Relaxed structures: AgIn5S8

The amount of Zn in AgIn5S8 was varied, by putting it in place of one In atom (6-fold site) in cells of 28 and 14 atoms. In each cell the atoms and the lattice relaxed.

AgIn5S8 (F-43m), relaxed in PBE (Quantum ESPRESSO):
{"group": "F-43m", "cell": {"a": 10.978}, "sites": [["Ag", "4d", 0.25, 0.25, 0.75], ["In", "4a", 0, 0, 0], ["In", "16e", 0.119, 0.119, 0.381], ["S", "16e", 0.1176, 0.1176, 0.6176], ["S", "16e", 0.1343, 0.1343, 0.1343]]}

AgIn5S8 (F-43m), relaxed in LDA (SIESTA):
{"group": "F-43m", "cell": {"a": 10.788}, "sites": [["Ag", "4c", 0.25, 0.25, 0.25], ["In", "4a", 0, 0, 0], ["In", "16e", 0.1191, 0.1191, 0.6191], ["S", "16e", 0.1187, 0.1187, 0.3813], ["S", "16e", 0.1345, 0.1345, 0.8655]]}

Zn substituting for In (6-fold site) in AgIn5S8 (F-43m), 10% Zn, relaxed in PBEsol (VASP):
28
Lattice="3.7992 3.7992 5.3728 -3.7736 -3.8042 5.3584 7.5991 -7.6295 0.0215" pbc="T T T"
In -0.009 -0.034 0.03
S 3.714 -5.567 1.31
Zn 2.004 -3.814 1.28
In 5.568 -3.81 1.33
S 3.718 -2.048 1.287
S 0.088 -2.094 1.418
S 7.58 -5.583 1.458
Ag 3.814 -7.586 2.667
S -1.752 -3.8 3.926
S 1.793 -3.82 3.853
S 5.816 -3.834 3.971
S 9.349 -3.814 3.96
In 0.058 -1.849 4.041
S 5.819 -7.65 4.098
S 1.824 -7.635 4.109
In 0.025 -5.783 4.072
In 7.605 -5.805 4.1
In 7.547 -1.83 4.13
S 1.839 0.013 4.064
S 5.772 0.006 4.192
In 3.738 -3.786 5.407
S 0.041 -1.814 6.627
In 1.895 -0.012 6.639
In 5.8 -7.633 6.669
S 7.636 -5.833 6.668
S 3.801 -5.863 6.83
S 3.881 -1.732 6.807
Ag 0.107 -3.845 8.016

Zn substituting for In (6-fold site) in AgIn5S8 (F-43m), 10% Zn, relaxed in LDA (SIESTA):
28
Lattice="3.7932 3.7932 5.3644 -3.7566 -3.7981 5.342 7.5749 -7.6162 0.0292" pbc="T T T"
In -0.01 -0.03 0.028
S 3.701 -5.564 1.317
Zn 1.995 -3.812 1.285
In 5.542 -3.802 1.337
S 3.703 -2.04 1.291
S 0.098 -2.093 1.411
S 7.555 -5.568 1.463
Ag 3.805 -7.581 2.67
S 1.793 -3.817 3.84
S -1.738 -3.792 3.911
S 5.804 -3.829 3.968
S 9.32 -3.802 3.959
In 0.066 -1.846 4.026
S 1.821 -7.623 4.103
S 5.805 -7.638 4.092
In 0.026 -5.774 4.065
In 7.587 -5.793 4.096
In 7.52 -1.824 4.134
S 1.841 0.015 4.052
S 5.752 0.009 4.188
In 3.731 -3.785 5.402
S 0.052 -1.81 6.608
In 1.903 -0.01 6.623
In 5.789 -7.62 6.66
S 7.621 -5.822 6.66
S 3.794 -5.857 6.823
S 3.882 -1.727 6.796
Ag 0.113 -3.831 7.994

Zn substituting for In (6-fold site) in AgIn5S8 (F-43m), 20% Zn, relaxed in PBEsol (VASP):
14
Lattice="-3.7336 -3.7867 5.3176 0 -7.5733 0 3.7867 -3.7867 5.3551" pbc="T T T"
S 0.067 -5.496 1.421
S 0.067 -2.077 1.421
S 1.777 -3.787 3.839
S -1.765 -3.787 3.926
In 0.019 -9.411 4.042
In 0.019 -5.735 4.042
S -1.782 -7.573 4.136
S 1.836 -7.573 4.057
In 3.701 -11.36 5.416
S -0.029 -9.326 6.615
Zn -1.761 -7.573 6.6
In 1.857 -7.573 6.642
S -0.029 -5.821 6.615
Ag 0.116 -11.36 7.951

Zn substituting for In (6-fold site) in AgIn5S8 (F-43m), 20% Zn, relaxed in PBE (Quantum ESPRESSO):
14
Lattice="-3.7972 -3.8454 5.4041 0 -7.6907 0 3.8454 -3.8454 5.4382" pbc="T T T"
S 0.056 -5.589 1.447
S 0.056 -2.102 1.447
S 1.799 -3.845 3.912
S -1.794 -3.845 3.987
In 0.018 -9.557 4.106
S 1.849 -7.691 4.131
In 0.018 -5.824 4.106
S -1.796 -7.691 4.205
In 3.764 -11.536 5.496
S -0.026 -9.461 6.708
Zn -1.789 -7.691 6.704
In 1.885 -7.691 6.745
S -0.026 -5.92 6.708
Ag 0.109 -11.536 8.08

Zn substituting for In (6-fold site) in AgIn5S8 (F-43m), 20% Zn, relaxed in r2SCAN (VASP):
14
Lattice="-3.7625 -3.8128 5.3565 0 -7.6256 0 3.8128 -3.8128 5.3921" pbc="T T T"
S 0.053 -5.548 1.432
S 0.053 -2.078 1.432
S 1.788 -3.813 3.885
S -1.782 -3.813 3.956
In 0.02 -9.479 4.068
S 1.836 -7.626 4.094
In 0.02 -5.772 4.068
S -1.781 -7.626 4.168
In 3.731 -11.438 5.45
Zn -1.776 -7.626 6.648
S -0.025 -9.382 6.652
In 1.873 -7.626 6.689
S -0.025 -5.87 6.652
Ag 0.118 -11.438 8.005

Zn substituting for In (6-fold site) in AgIn5S8 (F-43m), 20% Zn, relaxed in LDA (SIESTA):
14
Lattice="-3.7061 -3.7833 5.2958 0 -7.5666 0 3.7833 -3.7833 5.3504" pbc="T T T"
S 0.074 -5.488 1.417
S 0.074 -2.078 1.417
S 1.779 -3.783 3.828
S -1.748 -3.783 3.911
In 0.025 -9.404 4.034
In 0.025 -5.73 4.034
S -1.768 -7.567 4.119
S 1.839 -7.567 4.05
In 3.694 -11.35 5.413
S -0.013 -9.321 6.6
Zn -1.738 -7.567 6.579
In 1.862 -7.567 6.632
S -0.013 -5.812 6.6
Ag 0.134 -11.35 7.931
